Relaxed structures: YAlO3

Biaxial strain was applied to YAlO3 in the (0001) plane. Positive strain is tensile. The atoms and the rest of the lattice relaxed, so that the only stress is the imposed one.

YAlO3 (R32), -2% biaxial strain in the (0001) plane, relaxed in r2SCAN (VASP):
{"group": "R32", "cell": {"a": 5.241, "c": 14.047}, "sites": [["Al", "6c", 0, 0, 0.3982], ["O", "9d", 0, 0.652, 0], ["O", "9e", 0, 0.2645, 0.5], ["Y", "6c", 0, 0, 0.1077]]}

YAlO3 (R32), -2% biaxial strain in the (0001) plane, relaxed in PBEsol (GPAW):
{"group": "R32", "cell": {"a": 5.225, "c": 14.097}, "sites": [["Al", "6c", 0, 0, 0.398], ["O", "9d", 0, 0.6561, 0], ["O", "9e", 0, 0.2668, 0.5], ["Y", "6c", 0, 0, 0.1073]]}

YAlO3 (R32), -1% biaxial strain in the (0001) plane, relaxed in r2SCAN (VASP):
{"group": "R32", "cell": {"a": 5.294, "c": 13.901}, "sites": [["Al", "6c", 0, 0, 0.3982], ["O", "9d", 0, 0.6534, 0], ["O", "9e", 0, 0.2635, 0.5], ["Y", "6c", 0, 0, 0.1093]]}

YAlO3 (R32), -1% biaxial strain in the (0001) plane, relaxed in PBEsol (GPAW):
{"group": "R32", "cell": {"a": 5.278, "c": 13.948}, "sites": [["Al", "6c", 0, 0, 0.3979], ["O", "9d", 0, 0.6575, 0], ["O", "9e", 0, 0.2659, 0.5], ["Y", "6c", 0, 0, 0.1089]]}

YAlO3 (R32), +1% biaxial strain in the (0001) plane, relaxed in r2SCAN (VASP):
{"group": "R32", "cell": {"a": 5.401, "c": 13.617}, "sites": [["Al", "6c", 0, 0, 0.3982], ["O", "9d", 0, 0.6561, 0], ["O", "9e", 0, 0.2618, 0.5], ["Y", "6c", 0, 0, 0.1127]]}

YAlO3 (R32), +1% biaxial strain in the (0001) plane, relaxed in PBEsol (GPAW):
{"group": "R32", "cell": {"a": 5.385, "c": 13.658}, "sites": [["Al", "6c", 0, 0, 0.3978], ["O", "9d", 0, 0.6601, 0], ["O", "9e", 0, 0.2642, 0.5], ["Y", "6c", 0, 0, 0.1121]]}

YAlO3 (R32), +2% biaxial strain in the (0001) plane, relaxed in r2SCAN (VASP):
{"group": "R32", "cell": {"a": 5.455, "c": 13.481}, "sites": [["Al", "6c", 0, 0, 0.3983], ["O", "9d", 0, 0.6574, 0], ["O", "9e", 0, 0.261, 0.5], ["Y", "6c", 0, 0, 0.1145]]}

YAlO3 (R32), +2% biaxial strain in the (0001) plane, relaxed in PBEsol (GPAW):
{"group": "R32", "cell": {"a": 5.438, "c": 13.516}, "sites": [["Al", "6c", 0, 0, 0.3978], ["O", "9d", 0, 0.6614, 0], ["O", "9e", 0, 0.2635, 0.5], ["Y", "6c", 0, 0, 0.1138]]}

YAlO3 (R32), +2% biaxial strain in the (0001) plane, other dimensions held, relaxed in r2SCAN (VASP):
{"group": "R32", "cell": {"a": 5.455, "c": 13.759}, "sites": [["Al", "6c", 0, 0, 0.3987], ["O", "9d", 0, 0.6574, 0], ["O", "9e", 0, 0.2619, 0.5], ["Y", "6c", 0, 0, 0.1125]]}

YAlO3 (R32), +2% biaxial strain in the (0001) plane, other dimensions held, relaxed in PBEsol (GPAW):
{"group": "R32", "cell": {"a": 5.438, "c": 13.802}, "sites": [["Al", "6c", 0, 0, 0.3983], ["O", "9d", 0, 0.6613, 0], ["O", "9e", 0, 0.2644, 0.5], ["Y", "6c", 0, 0, 0.1119]]}
